Relaxed structures: HfTaB4

One point defect at a time was put into HfTaB4: Ta-on-Hf antisite; Ta vacancy; Hf-on-Ta antisite. The perfect cell has 54 atoms. Its lattice was held, and the atoms relaxed.

A neutral Ta-on-Hf antisite in HfTaB4 (P6/mmm), 54-atom cell, relaxed in r2SCAN:
{"group": "R-3m", "cell": {"a": 9.341, "c": 20.289}, "sites": [["B", "18h", 0.1107, 0.2214, 0.0849], ["B", "18h", 0.1108, 0.2215, 0.9151], ["B", "18h", 0.1108, 0.5554, 0.2481], ["B", "18h", 0.1109, 0.5554, 0.4185], ["B", "18h", 0.1109, 0.5555, 0.0851], ["B", "18h", 0.1111, 0.5556, 0.9148], ["Hf", "6c", 0, 0, 0.3334], ["Hf", "18f", 0, 0.3325, 0], ["Ta", "3a", 0, 0, 0], ["Ta", "3b", 0, 0, 0.5], ["Ta", "6c", 0, 0, 0.1662], ["Ta", "18g", 0, 0.3337, 0.5]]}

A neutral Ta-on-Hf antisite in HfTaB4 (P6/mmm), 54-atom cell, relaxed in PBEsol:
{"group": "R-3m", "cell": {"a": 9.323, "c": 20.12}, "sites": [["B", "18h", 0.1107, 0.2214, 0.0848], ["B", "18h", 0.1108, 0.2215, 0.9152], ["B", "18h", 0.1109, 0.5554, 0.2482], ["B", "18h", 0.1109, 0.5554, 0.4184], ["B", "18h", 0.111, 0.5555, 0.085], ["B", "18h", 0.1111, 0.2222, 0.2482], ["Hf", "6c", 0, 0, 0.3334], ["Hf", "18f", 0, 0.3326, 0], ["Ta", "3a", 0, 0, 0], ["Ta", "3b", 0, 0, 0.5], ["Ta", "6c", 0, 0, 0.1663], ["Ta", "18g", 0, 0.3337, 0.5]]}

A neutral Ta vacancy in HfTaB4 (P6/mmm), 54-atom cell, relaxed in r2SCAN:
{"group": "R-3m", "cell": {"a": 9.341, "c": 20.289}, "sites": [["B", "18h", 0.1097, 0.5548, 0.2517], ["B", "18h", 0.1098, 0.2195, 0.921], ["B", "18h", 0.1098, 0.2196, 0.0787], ["B", "18h", 0.11, 0.555, 0.4153], ["B", "18h", 0.1109, 0.2217, 0.2513], ["B", "18h", 0.111, 0.2221, 0.4149], ["Hf", "3b", 0, 0, 0.5], ["Hf", "6c", 0, 0, 0.1661], ["Hf", "18g", 0, 0.3338, 0.5], ["Ta", "6c", 0, 0, 0.3328], ["Ta", "18f", 0, 0.3327, 0]]}

A neutral Ta vacancy in HfTaB4 (P6/mmm), 54-atom cell, relaxed in PBEsol:
{"group": "R-3m", "cell": {"a": 9.323, "c": 20.12}, "sites": [["B", "18h", 0.1096, 0.5548, 0.2516], ["B", "18h", 0.1098, 0.2196, 0.9209], ["B", "18h", 0.1098, 0.2197, 0.0788], ["B", "18h", 0.11, 0.555, 0.4154], ["B", "18h", 0.1108, 0.2217, 0.2513], ["B", "18h", 0.111, 0.222, 0.415], ["Hf", "3b", 0, 0, 0.5], ["Hf", "6c", 0, 0, 0.166], ["Hf", "18g", 0, 0.3338, 0.5], ["Ta", "6c", 0, 0, 0.3328], ["Ta", "18f", 0, 0.3328, 0]]}

A neutral Hf-on-Ta antisite in HfTaB4 (P6/mmm), 54-atom cell, relaxed in r2SCAN:
{"group": "R-3m", "cell": {"a": 9.341, "c": 20.289}, "sites": [["B", "18h", 0.1102, 0.5551, 0.7482], ["B", "18h", 0.1102, 0.5551, 0.5849], ["B", "18h", 0.111, 0.2221, 0.4149], ["B", "18h", 0.1111, 0.2221, 0.5852], ["B", "18h", 0.1111, 0.2222, 0.2518], ["B", "18h", 0.1111, 0.2222, 0.7481], ["Hf", "3a", 0, 0, 0], ["Hf", "3b", 0, 0, 0.5], ["Hf", "6c", 0, 0, 0.1669], ["Hf", "18g", 0, 0.333, 0.5], ["Ta", "6c", 0, 0, 0.3332], ["Ta", "18f", 0, 0.3342, 0]]}

A neutral Hf-on-Ta antisite in HfTaB4 (P6/mmm), 54-atom cell, relaxed in PBEsol:
{"group": "R-3m", "cell": {"a": 9.323, "c": 20.12}, "sites": [["B", "18h", 0.1103, 0.5551, 0.7483], ["B", "18h", 0.1103, 0.5551, 0.5849], ["B", "18h", 0.1111, 0.2221, 0.5851], ["B", "18h", 0.1111, 0.2221, 0.4149], ["B", "18h", 0.1111, 0.2222, 0.2517], ["B", "18h", 0.1111, 0.2222, 0.7482], ["Hf", "3a", 0, 0, 0], ["Hf", "3b", 0, 0, 0.5], ["Hf", "6c", 0, 0, 0.1668], ["Hf", "18g", 0, 0.333, 0.5], ["Ta", "6c", 0, 0, 0.3332], ["Ta", "18f", 0, 0.334, 0]]}
